Relaxed structures: Sc3InGaN5

Films of Sc3InGaN5 with (010) faces were cut to different thicknesses. Each has the bulk's composition, and bare surfaces. Indices refer to the conventional cell of the ordered crystal (Imm2). The in-plane lattice was held at the bulk's, and all atoms relaxed.

Sc3InGaN5 (Imm2), relaxed in r2SCAN+rVV10:
{"group": "Imm2", "cell": {"a": 3.157, "b": 4.514, "c": 15.735}, "sites": [["Ga", "2a", 0, 0, 0.0017], ["In", "2a", 0, 0, 0.8005], ["N", "2b", 0, 0.5, 0.1947], ["N", "2b", 0, 0.5, 0.4103], ["N", "2b", 0, 0.5, 0.5973], ["N", "2b", 0, 0.5, 0.7997], ["N", "2b", 0, 0.5, 0.9993], ["Sc", "2a", 0, 0, 0.1972], ["Sc", "2a", 0, 0, 0.4027], ["Sc", "2a", 0, 0, 0.5966]]}

The (010) surface of Sc3InGaN5 (Imm2), 4.5 Å film, relaxed in HSE06:
20
Lattice="15.7469 0 0 0 3.1553 0 0 0 15.253" pbc="T T F"
N 0.01 0 6.339
N 3.203 0 6.402
Sc 1.608 1.578 6.441
Sc 14.19 1.578 6.419
N 12.608 0 6.494
Sc 4.771 1.578 6.589
In 10.975 1.578 6.556
N 6.375 0 6.708
N 9.296 0 6.66
Ga 7.824 1.578 6.852
Ga 15.697 0 8.401
N 14.248 1.578 8.545
N 1.423 1.578 8.593
In 3.102 0 8.696
Sc 12.644 0 8.664
Sc 6.316 0 8.834
Sc 9.481 0 8.812
N 4.735 1.578 8.759
N 7.884 1.578 8.914
N 11.077 1.578 8.851

The (010) surface of Sc3InGaN5 (Imm2), 4.5 Å film, relaxed in PBEsol:
20
Lattice="15.6892 0 0 0 3.1508 0 0 0 15.253" pbc="T T F"
N 0.013 0 6.335
N 3.19 0 6.403
Sc 1.606 1.575 6.445
Sc 14.145 1.575 6.416
N 12.576 0 6.498
In 10.939 1.575 6.55
Sc 4.753 1.575 6.597
N 6.341 0 6.716
N 9.252 0 6.657
Ga 7.787 1.575 6.853
Ga 15.632 0 8.4
N 14.186 1.575 8.537
N 1.408 1.575 8.596
In 3.094 0 8.703
Sc 12.597 0 8.656
Sc 6.3 0 8.837
Sc 9.45 0 8.808
N 4.731 1.575 8.755
N 11.034 1.575 8.85
N 7.858 1.575 8.918

The (010) surface of Sc3InGaN5 (Imm2), 4.5 Å film, relaxed in r2SCAN:
20
Lattice="15.7658 0 0 0 3.1632 0 0 0 15.253" pbc="T T F"
N 0.011 0 6.333
N 3.209 0 6.401
Sc 1.613 1.582 6.43
Sc 14.21 1.582 6.409
N 12.622 0 6.493
In 10.986 1.582 6.546
Sc 4.776 1.582 6.588
N 6.386 0 6.715
N 9.303 0 6.665
Ga 7.831 1.582 6.857
Ga 15.714 0 8.396
N 14.269 1.582 8.538
N 1.42 1.582 8.588
In 3.103 0 8.707
Sc 12.659 0 8.665
Sc 6.327 0 8.844
Sc 9.496 0 8.823
N 4.739 1.582 8.76
N 7.894 1.582 8.92
N 11.092 1.582 8.852

The (010) surface of Sc3InGaN5 (Imm2), 4.5 Å film, relaxed in r2SCAN+rVV10:
20
Lattice="15.7329 0 0 0 3.1571 0 0 0 15.253" pbc="T T F"
N 0.01 0 6.332
N 3.203 0 6.4
Sc 1.61 1.579 6.427
Sc 14.178 1.579 6.406
N 12.595 0 6.495
In 10.962 1.579 6.549
Sc 4.769 1.579 6.586
N 6.373 0 6.716
N 9.283 0 6.668
Ga 7.815 1.579 6.858
Ga 15.682 0 8.395
N 14.24 1.579 8.537
N 1.416 1.579 8.585
In 3.095 0 8.704
Sc 12.635 0 8.667
Sc 6.312 0 8.847
Sc 9.476 0 8.826
N 4.729 1.579 8.758
N 7.877 1.579 8.921
N 11.069 1.579 8.853

The (010) surface of Sc3InGaN5 (Imm2), 6.8 Å film, relaxed in HSE06:
30
Lattice="15.7469 0 0 0 3.1553 0 0 0 17.5059" pbc="T T F"
In 10.988 1.578 6.439
N 3.181 0 6.492
N 6.361 0 6.536
N 9.287 0 6.485
N 12.629 0 6.499
Sc 4.789 1.578 6.55
N 0.003 0 6.602
Sc 1.572 1.578 6.624
Ga 7.841 1.578 6.633
Sc 14.188 1.578 6.599
In 3.195 0 8.753
Sc 6.384 0 8.753
Sc 9.448 0 8.753
Sc 12.539 0 8.753
Ga 15.708 0 8.753
N 1.467 1.578 8.753
N 4.856 1.578 8.753
N 7.912 1.578 8.753
N 10.998 1.578 8.753
N 14.145 1.578 8.753
N 0.003 0 10.904
Sc 1.572 1.578 10.882
Ga 7.841 1.578 10.873
Sc 14.188 1.578 10.907
N 3.181 0 11.014
N 6.361 0 10.97
N 9.287 0 11.021
N 12.629 0 11.007
Sc 4.789 1.578 10.956
In 10.988 1.578 11.067

The (010) surface of Sc3InGaN5 (Imm2), 6.8 Å film, relaxed in PBEsol:
30
Lattice="15.6892 0 0 0 3.1508 0 0 0 17.5059" pbc="T T F"
In 10.952 1.575 6.433
N 3.166 0 6.492
N 6.325 0 6.541
N 9.242 0 6.486
N 12.597 0 6.507
N 0.005 0 6.597
Sc 1.568 1.575 6.629
Sc 4.77 1.575 6.562
Ga 7.803 1.575 6.63
Sc 14.142 1.575 6.604
In 3.184 0 8.753
Sc 6.37 0 8.753
Sc 9.42 0 8.753
Sc 12.492 0 8.753
Ga 15.644 0 8.753
N 1.452 1.575 8.753
N 4.853 1.575 8.753
N 7.891 1.575 8.753
N 10.959 1.575 8.753
N 14.088 1.575 8.753
N 0.005 0 10.909
Sc 1.568 1.575 10.877
Sc 4.77 1.575 10.944
Ga 7.803 1.575 10.876
Sc 14.142 1.575 10.902
N 3.166 0 11.014
N 6.325 0 10.965
N 9.242 0 11.019
N 12.597 0 10.999
In 10.952 1.575 11.073

The (010) surface of Sc3InGaN5 (Imm2), 6.8 Å film, relaxed in r2SCAN:
30
Lattice="15.7658 0 0 0 3.1632 0 0 0 17.5059" pbc="T T F"
In 11 1.582 6.425
N 3.185 0 6.486
N 6.369 0 6.533
N 9.292 0 6.483
N 12.646 0 6.497
Sc 4.795 1.582 6.542
N 0.004 0 6.597
Sc 1.575 1.582 6.615
Ga 7.848 1.582 6.627
Sc 14.208 1.582 6.592
In 3.197 0 8.753
Sc 6.394 0 8.753
Sc 9.462 0 8.753
Sc 12.553 0 8.753
Ga 15.726 0 8.753
N 1.466 1.582 8.753
N 4.861 1.582 8.753
N 7.923 1.582 8.753
N 11.012 1.582 8.753
N 14.167 1.582 8.753
N 0.004 0 10.909
Sc 1.575 1.582 10.891
Ga 7.848 1.582 10.879
Sc 14.208 1.582 10.914
N 3.185 0 11.02
N 6.369 0 10.973
N 9.292 0 11.023
N 12.646 0 11.009
Sc 4.795 1.582 10.964
In 11 1.582 11.081

The (010) surface of Sc3InGaN5 (Imm2), 6.8 Å film, relaxed in r2SCAN+rVV10:
30
Lattice="15.7329 0 0 0 3.1571 0 0 0 17.5059" pbc="T T F"
In 10.976 1.579 6.429
N 3.178 0 6.487
N 6.357 0 6.535
N 9.273 0 6.486
N 12.619 0 6.5
Sc 4.785 1.579 6.542
N 0.004 0 6.598
Sc 1.572 1.579 6.614
Ga 7.831 1.579 6.63
Sc 14.178 1.579 6.591
In 3.189 0 8.753
Sc 6.379 0 8.753
Sc 9.443 0 8.753
Sc 12.529 0 8.753
Ga 15.692 0 8.753
N 1.462 1.579 8.753
N 4.849 1.579 8.753
N 7.906 1.579 8.753
N 10.99 1.579 8.753
N 14.141 1.579 8.753
N 0.004 0 10.908
Sc 1.572 1.579 10.892
Ga 7.831 1.579 10.876
Sc 14.178 1.579 10.915
N 3.178 0 11.018
N 6.357 0 10.971
N 9.273 0 11.02
N 12.619 0 11.006
Sc 4.785 1.579 10.964
In 10.976 1.579 11.077

The (010) surface of Sc3InGaN5 (Imm2), 9.0 Å film, relaxed in HSE06:
40
Lattice="15.7469 0 0 0 3.1553 0 0 0 19.7589" pbc="T T F"
N 3.186 0 6.458
N 12.609 0 6.499
N 15.745 0 6.492
Sc 1.582 1.578 6.543
In 10.964 1.578 6.474
Sc 14.178 1.578 6.526
N 6.373 0 6.593
N 9.293 0 6.555
Sc 4.816 1.578 6.569
Ga 7.83 1.578 6.715
Ga 15.725 0 8.609
In 3.171 0 8.702
Sc 12.585 0 8.73
N 1.422 1.578 8.689
N 14.187 1.578 8.679
Sc 6.371 0 8.829
Sc 9.424 0 8.811
N 4.835 1.578 8.751
N 7.9 1.578 8.818
N 11.018 1.578 8.799
N 0.027 0 10.94
Sc 1.55 1.578 10.948
Sc 14.245 1.578 10.93
N 3.145 0 10.96
N 12.709 0 11.007
Sc 4.711 1.578 11.029
N 6.314 0 11.08
N 9.295 0 11.07
Ga 7.851 1.578 11.15
In 11.045 1.578 11.057
Ga 15.704 0 13.044
Sc 6.305 0 13.233
Sc 9.456 0 13.216
Sc 12.69 0 13.19
N 1.42 1.578 13.204
N 14.246 1.578 13.166
In 3.091 0 13.285
N 4.736 1.578 13.26
N 7.871 1.578 13.267
N 11.06 1.578 13.301

The (010) surface of Sc3InGaN5 (Imm2), 9.0 Å film, relaxed in PBEsol:
40
Lattice="15.6892 0 0 0 3.1508 0 0 0 19.7589" pbc="T T F"
N -0.001 0 6.491
N 3.172 0 6.46
N 12.576 0 6.506
In 10.928 1.575 6.466
Sc 14.132 1.575 6.53
N 6.337 0 6.603
N 9.247 0 6.556
Sc 1.578 1.575 6.552
Sc 4.799 1.575 6.583
Ga 7.792 1.575 6.718
Ga 15.66 0 8.611
In 3.161 0 8.704
Sc 12.539 0 8.729
N 1.408 1.575 8.693
N 14.127 1.575 8.678
Sc 6.353 0 8.836
Sc 9.396 0 8.81
N 4.833 1.575 8.756
N 7.878 1.575 8.822
N 10.979 1.575 8.796
N 0.033 0 10.937
Sc 1.551 1.575 10.949
Sc 14.197 1.575 10.923
N 3.134 0 10.963
N 12.677 0 11.003
Sc 4.694 1.575 11.029
N 6.282 0 11.081
N 9.252 0 11.066
Ga 7.815 1.575 11.148
In 11.005 1.575 11.055
Ga 15.637 0 13.041
Sc 6.287 0 13.229
Sc 9.423 0 13.207
Sc 12.644 0 13.176
N 1.403 1.575 13.203
N 14.181 1.575 13.156
In 3.083 0 13.293
N 4.731 1.575 13.253
N 7.844 1.575 13.268
N 11.017 1.575 13.299

The (010) surface of Sc3InGaN5 (Imm2), 9.0 Å film, relaxed in r2SCAN:
40
Lattice="15.7658 0 0 0 3.1632 0 0 0 19.7589" pbc="T T F"
N 3.191 0 6.45
N 9.299 0 6.548
N 12.624 0 6.491
N 15.763 0 6.481
Sc 1.587 1.582 6.529
In 10.975 1.582 6.454
Sc 14.198 1.582 6.511
N 6.382 0 6.588
Sc 4.824 1.582 6.559
Ga 7.837 1.582 6.708
Ga 15.742 0 8.598
In 3.174 0 8.701
Sc 12.6 0 8.723
N 1.419 1.582 8.683
N 4.842 1.582 8.748
N 14.208 1.582 8.671
Sc 6.38 0 8.828
Sc 9.436 0 8.807
N 7.912 1.582 8.811
N 11.033 1.582 8.794
N 0.029 0 10.948
Sc 14.263 1.582 10.931
N 3.15 0 10.965
N 12.725 0 11.01
Sc 1.553 1.582 10.952
Sc 4.717 1.582 11.036
N 6.325 0 11.087
N 9.302 0 11.076
In 11.057 1.582 11.058
Ga 7.859 1.582 11.161
Ga 15.72 0 13.051
Sc 6.315 0 13.248
Sc 9.47 0 13.23
Sc 12.707 0 13.2
N 1.416 1.582 13.211
N 14.265 1.582 13.171
In 3.092 0 13.305
N 4.741 1.582 13.267
N 7.88 1.582 13.278
N 11.074 1.582 13.309

The (010) surface of Sc3InGaN5 (Imm2), 9.0 Å film, relaxed in r2SCAN+rVV10:
40
Lattice="15.7329 0 0 0 3.1571 0 0 0 19.7589" pbc="T T F"
N 3.185 0 6.453
N 12.598 0 6.497
N 15.731 0 6.488
Sc 1.583 1.579 6.532
In 10.952 1.579 6.461
Sc 14.168 1.579 6.514
N 6.37 0 6.594
N 9.278 0 6.555
Sc 4.813 1.579 6.561
Ga 7.821 1.579 6.713
Ga 15.708 0 8.608
In 3.166 0 8.702
Sc 12.574 0 8.726
N 1.419 1.579 8.686
N 14.178 1.579 8.675
Sc 6.366 0 8.831
Sc 9.418 0 8.811
N 4.831 1.579 8.751
N 7.895 1.579 8.82
N 11.009 1.579 8.795
N 0.029 0 10.939
Sc 1.552 1.579 10.948
Sc 14.232 1.579 10.928
N 3.143 0 10.964
N 12.697 0 11.008
Sc 4.708 1.579 11.033
N 6.312 0 11.084
N 9.285 0 11.073
In 11.032 1.579 11.056
Ga 7.842 1.579 11.151
Ga 15.688 0 13.046
Sc 6.301 0 13.245
Sc 9.449 0 13.227
Sc 12.679 0 13.198
N 1.411 1.579 13.204
N 14.236 1.579 13.165
In 3.085 0 13.297
N 4.731 1.579 13.262
N 7.865 1.579 13.271
N 11.052 1.579 13.306
